Relaxed structures: ZrTi2N3

The amount of Nb in ZrTi2N3 was varied, by putting it in place of one Zr atom in cells of 54 and 24 atoms. In each cell the atoms and the lattice relaxed.

Nb substituting for Zr in ZrTi2N3 (P-3m1), 11.1% Nb, relaxed in r2SCAN (VASP):
{"group": "R-3m", "cell": {"a": 9.235, "c": 22.666}, "sites": [["N", "3b", 0, 0, 0.5], ["N", "6c", 0, 0, 0.1668], ["N", "18g", 0, 0.334, 0.5], ["N", "18h", 0.1101, 0.5551, 0.0601], ["N", "18h", 0.1107, 0.2214, 0.0618], ["N", "18h", 0.1109, 0.5554, 0.3943], ["Nb", "3a", 0, 0, 0], ["Ti", "18h", 0.1098, 0.2196, 0.8871], ["Ti", "18h", 0.11, 0.22, 0.5523], ["Ti", "18h", 0.111, 0.5555, 0.8863], ["Zr", "6c", 0, 0, 0.3331], ["Zr", "18f", 0, 0.329, 0]]}

Nb substituting for Zr in ZrTi2N3 (P-3m1), 11.1% Nb, relaxed in PBEsol (Quantum ESPRESSO):
{"group": "R-3m", "cell": {"a": 9.16, "c": 22.475}, "sites": [["N", "3b", 0, 0, 0.5], ["N", "6c", 0, 0, 0.1667], ["N", "18g", 0, 0.3339, 0.5], ["N", "18h", 0.1103, 0.2205, 0.0615], ["N", "18h", 0.1103, 0.5552, 0.0606], ["N", "18h", 0.1107, 0.5554, 0.3945], ["Nb", "3a", 0, 0, 0], ["Ti", "18h", 0.11, 0.2201, 0.8869], ["Ti", "18h", 0.1104, 0.2208, 0.5526], ["Ti", "18h", 0.1111, 0.5555, 0.8862], ["Zr", "6c", 0, 0, 0.3331], ["Zr", "18f", 0, 0.3301, 0]]}

Nb substituting for Zr in ZrTi2N3 (P-3m1), 25% Nb, relaxed in r2SCAN (VASP):
{"group": "P-3m1", "cell": {"a": 6.14, "c": 7.549}, "sites": [["N", "1b", 0, 0, 0.5], ["N", "2d", "1/3", "2/3", 0.183], ["N", "3f", 0, 0.5, 0.5], ["N", "6i", 0.1666, 0.3332, 0.8175], ["Nb", "1a", 0, 0, 0], ["Ti", "2d", "1/3", "2/3", 0.655], ["Ti", "6i", 0.1641, 0.3283, 0.3379], ["Zr", "3e", 0, 0.5, 0]]}

Nb substituting for Zr in ZrTi2N3 (P-3m1), 25% Nb, relaxed in PBEsol (Quantum ESPRESSO):
{"group": "P-3m1", "cell": {"a": 6.092, "c": 7.482}, "sites": [["N", "1b", 0, 0, 0.5], ["N", "2d", "1/3", "2/3", 0.1837], ["N", "3f", 0, 0.5, 0.5], ["N", "6i", 0.1659, 0.3318, 0.8176], ["Nb", "1a", 0, 0, 0], ["Ti", "2d", "1/3", "2/3", 0.6563], ["Ti", "6i", 0.1646, 0.3293, 0.3388], ["Zr", "3e", 0, 0.5, 0]]}
